Relaxed structures: LiMgAs

Hydrostatic pressure was applied to LiMgAs. The atoms and the lattice relaxed at each pressure.

LiMgAs (F-43m), relaxed in LDA+SOC (VASP):
{"group": "F-43m", "cell": {"a": 6.09}, "sites": [["As", "4c", 0.25, 0.25, 0.25], ["Li", "4a", 0, 0, 0], ["Mg", "4b", 0, 0, 0.5]]}

LiMgAs (F-43m), relaxed in MS2 (GPAW):
{"group": "F-43m", "cell": {"a": 6.158}, "sites": [["As", "4c", 0.25, 0.25, 0.25], ["Li", "4a", 0, 0, 0], ["Mg", "4b", 0, 0, 0.5]]}

LiMgAs (F-43m), at 5 GPa, relaxed in PBEsol (GPAW):
{"group": "F-43m", "cell": {"a": 5.989}, "sites": [["As", "4c", 0.25, 0.25, 0.25], ["Li", "4a", 0, 0, 0], ["Mg", "4b", 0, 0, 0.5]]}

LiMgAs (F-43m), at 5 GPa, relaxed in LDA+SOC (VASP):
{"group": "F-43m", "cell": {"a": 5.927}, "sites": [["As", "4c", 0.25, 0.25, 0.25], ["Li", "4a", 0, 0, 0], ["Mg", "4b", 0, 0, 0.5]]}

LiMgAs (F-43m), at 5 GPa, relaxed in MS2 (GPAW):
{"group": "F-43m", "cell": {"a": 5.992}, "sites": [["As", "4c", 0.25, 0.25, 0.25], ["Li", "4a", 0, 0, 0], ["Mg", "4b", 0, 0, 0.5]]}

LiMgAs (F-43m), at 10 GPa, relaxed in PBEsol (GPAW):
{"group": "F-43m", "cell": {"a": 5.86}, "sites": [["As", "4c", 0.25, 0.25, 0.25], ["Li", "4a", 0, 0, 0], ["Mg", "4b", 0, 0, 0.5]]}

LiMgAs (F-43m), at 10 GPa, relaxed in LDA+SOC (VASP):
{"group": "F-43m", "cell": {"a": 5.806}, "sites": [["As", "4c", 0.25, 0.25, 0.25], ["Li", "4a", 0, 0, 0], ["Mg", "4b", 0, 0, 0.5]]}

LiMgAs (F-43m), at 10 GPa, relaxed in MS2 (GPAW):
{"group": "F-43m", "cell": {"a": 5.867}, "sites": [["As", "4c", 0.25, 0.25, 0.25], ["Li", "4a", 0, 0, 0], ["Mg", "4b", 0, 0, 0.5]]}

LiMgAs (F-43m), at 20 GPa, relaxed in PBEsol (GPAW):
{"group": "F-43m", "cell": {"a": 5.672}, "sites": [["As", "4c", 0.25, 0.25, 0.25], ["Li", "4a", 0, 0, 0], ["Mg", "4b", 0, 0, 0.5]]}

LiMgAs (F-43m), at 20 GPa, relaxed in LDA+SOC (VASP):
{"group": "F-43m", "cell": {"a": 5.626}, "sites": [["As", "4c", 0.25, 0.25, 0.25], ["Li", "4a", 0, 0, 0], ["Mg", "4b", 0, 0, 0.5]]}

LiMgAs (F-43m), at 20 GPa, relaxed in MS2 (GPAW):
{"group": "F-43m", "cell": {"a": 5.683}, "sites": [["As", "4c", 0.25, 0.25, 0.25], ["Li", "4a", 0, 0, 0], ["Mg", "4b", 0, 0, 0.5]]}
